Trigonal TiP2O6F2 from first principles

The starting structure is a calculated one, made by putting other elements into a structure from the Materials Project or the Crystallography Open Database and relaxing it with the learned potential PET-OMat.

Method
r2SCAN+D3(BJ): meta-GGA DFT (VASP), gave the structure
G0W0@r2SCAN: many-body GW (VASP), at the r2SCAN+D3(BJ) geometry
rev-vdW-DF2: plane-wave DFT (VASP), relaxed for itself

Computing times, on virtual CPUs of a shared Intel Xeon server
Method | k-points | One run
r2SCAN+D3(BJ) (VASP) | 6×6×5 | not given
r2SCAN+D3(BJ) (GPAW) | 6×6×5 | 8.4 min on 8 CPUs
rev-vdW-DF2 (VASP) | 6×6×5 | not given
r2SCAN+rVV10 (VASP) | 6×6×5 | not given
HSE06+D3 (VASP) | 3×3×3 | not given
DD-RSH-CAM (VASP) | 4×4×3 | not given
G0W0@r2SCAN (VASP) | 3×3×3 | not given
evGW0@r2SCAN (VASP) | 3×3×2 | not given
G0W0+BSE (VASP) | 7×7×5 | not given
One run is the wall time to compute the 11-atom cell from scratch, at fixed geometry with those k-points, plus any analysis of its bands, orbitals and charges, which differs between methods. One run of DD-RSH-CAM (VASP) leaves out the run for its permittivity. Semilocal runs correct the energies, forces and stresses of HSE06+D3 (VASP) for a coarse k-mesh, and a single run's time leaves them out. The time of a method with +BSE in its name includes its semilocal bands and screening, but not the run whose gap it borrows.

The G0W0@r2SCAN gap is rough, as its basis and k-mesh aren't fully converged. The formation energy's elemental references include orthorhombic P.

Structure
{"space_group": "P-3m1 (No. 164)", "abc_angstrom": [5.235, 5.235, 5.767], "angles": [90, 90, 120], "sites": [["O", "6i", 0.1734, 0.3468, 0.1936], ["F", "2d", 0.6667, 0.3333, 0.4696], ["P", "2d", 0.3333, 0.6667, 0.2617], ["Ti", "1a", 0, 0, 0]]}

Ti has 6 O at 1.93 Å; P has 1 F at 1.55 and 3 O at 1.50 Å.

Properties
Property | r2SCAN+D3(BJ) | G0W0@r2SCAN | rev-vdW-DF2
Band gap (eV) | 2.82 | 4.99 | 2.33
Formation energy (eV/atom) | −2.846 | n/a | n/a
Volume per atom (Å³) | 12.45 | n/a | 12.84

In r2SCAN+D3(BJ) the gap is direct; the valence edge is mainly O p; the conduction edge is mainly Ti d. The self-consistent evGW0@r2SCAN in the program VASP gives a band gap of 5.64 eV. The hybrid DD-RSH-CAM in the program VASP disagrees on the band gap, giving 6.31 eV. Excitons were added by the Bethe-Salpeter equation (G0W0+BSE, in VASP), on r2SCAN bands moved rigidly to the gap of G0W0@r2SCAN. In tests, such excitons' binding energies lay 10 to 90% above those of published calculations. The ions are held still. In a polar crystal their screening weakens the real binding, at times severalfold if it is well under 1 eV. The equation's k-mesh and limited bands can put its refractive index 5% off, or 10% near the absorption edge. Too narrow a borrowed gap puts the excitons too low by as much, and an index too high. In G0W0+BSE, the lowest direct exciton's binding energy is 1.34 eV, the lowest bright exciton's energy is 4.20 eV and the mean refractive index at 589 nm is 1.77. The binding energy counts from the smallest direct gap, and that exciton is dark or weak.

Stability
At 0 K, the machine-learned potential SevenNet-0+D3(BJ) finds it unstable, with imaginary vibration at the zone centre (down to 40i cm⁻¹).